Relaxed structures: NbMo3S8

One point defect at a time was put into NbMo3S8: S vacancy (site 3 of 4); S vacancy (site 4 of 4); Nb-on-Mo antisite (site 3 of 3). The perfect cell has 24 atoms. Its lattice was held, and the atoms relaxed.

A neutral S vacancy (site 3 of 4) in NbMo3S8 (Pmm2), 24-atom cell, relaxed in PBE+D3(BJ) (VASP):
23
Lattice="6.3797 0 0 -3.1899 0 -5.5275 0 11.9082 0" pbc="T T T"
S -0.003 1.541 -4.605
S 3.193 1.541 -4.605
Nb -0.063 5.945 -4.565
Nb 3.253 5.945 -4.565
S 0.001 10.351 -4.605
S 3.189 10.351 -4.605
S 1.595 4.396 -3.655
S 1.595 7.518 -3.703
S -1.595 7.587 -3.666
Mo -1.595 11.896 -3.683
Mo 1.595 11.9 -3.684
Mo 4.785 5.962 -1.903
S 1.595 1.543 -1.841
S 4.785 1.54 -1.843
Mo 1.595 5.98 -1.838
S 1.595 10.35 -1.842
S 4.785 10.351 -1.84
S -0.019 4.42 -0.969
S 3.209 4.42 -0.969
S -0.034 7.504 -0.922
S 3.224 7.504 -0.922
Mo 0 11.898 -0.921
Mo 3.189 11.898 -0.921

A neutral S vacancy (site 4 of 4) in NbMo3S8 (Pmm2), 24-atom cell, relaxed in PBE+D3(BJ) (VASP):
23
Lattice="6.3797 0 0 -3.1899 0 -5.5275 0 11.9082 0" pbc="T T T"
S 3.19 1.544 -4.617
Nb 0 5.945 -4.596
Nb 3.19 5.951 -4.597
S 0 10.402 -4.6
S 3.19 10.368 -4.561
Mo -1.58 0.011 -3.688
Mo 1.58 0.011 -3.688
S -1.597 4.361 -3.664
S 1.597 4.361 -3.664
S -1.593 7.532 -3.667
S 1.593 7.532 -3.667
Mo 1.595 5.953 -1.858
Mo 4.784 5.953 -1.858
S 1.629 10.366 -1.859
S 4.751 10.366 -1.859
S 1.582 1.544 -1.829
S 4.798 1.544 -1.829
S 0 4.391 -0.952
S 3.19 4.39 -0.956
Mo 3.19 0.008 -0.9
S 0 7.506 -0.949
S 3.19 7.505 -0.948
Mo 0 11.897 -0.916

A neutral Nb-on-Mo antisite (site 3 of 3) in NbMo3S8 (Pmm2), 24-atom cell, relaxed in PBE+D3(BJ) (VASP):
{"group": "Amm2", "cell": {"a": 11.908, "b": 6.38, "c": 11.055}, "sites": [["Mo", "2a", 0, 0, 0.0844], ["Mo", "2b", 0.5, 0, 0.4174], ["Mo", "2b", 0.5, 0, 0.9172], ["Mo", "4d", 0, 0.2491, 0.3334], ["Nb", "2a", 0, 0, 0.5838], ["Nb", "4e", 0.5, 0.2496, 0.6648], ["S", "4c", 0.1291, 0, 0.9171], ["S", "4c", 0.1311, 0, 0.4146], ["S", "4c", 0.3667, 0, 0.5807], ["S", "4c", 0.3669, 0, 0.0807], ["S", "8f", 0.1312, 0.2463, 0.1683], ["S", "8f", 0.3691, 0.2499, 0.3353]]}
